Relaxed structures: FeMoSi2

Films of FeMoSi2 were cut with (001) or (100) faces. Each has the bulk's composition, and bare surfaces. Indices refer to the conventional cell of the ordered crystal (P21). The in-plane lattice was held at the bulk's, and all atoms relaxed.

The (001) surface of FeMoSi2 (P21), 9.4 Å film, spin-polarized, relaxed in PBEsol:
16
Lattice="4.621 0 0 0 4.6501 0 0 0 21.1504" pbc="T T F"
Mo 2.978 2.919 6.572
Si 3.961 0.58 6.879
Si 0.695 2.756 7.472
Fe 1.625 0.453 7.67
Si 2.973 1.875 8.836
Fe 4.026 4.068 8.931
Si 1.627 4.185 9.791
Mo 0.6 1.77 9.949
Mo 2.911 2.693 11.201
Si 3.938 0.278 11.359
Fe 1.715 0.396 12.219
Si 0.663 2.589 12.314
Fe 3.935 4.011 13.481
Si 3.006 1.708 13.679
Si 1.65 3.883 14.271
Mo 0.667 1.544 14.578
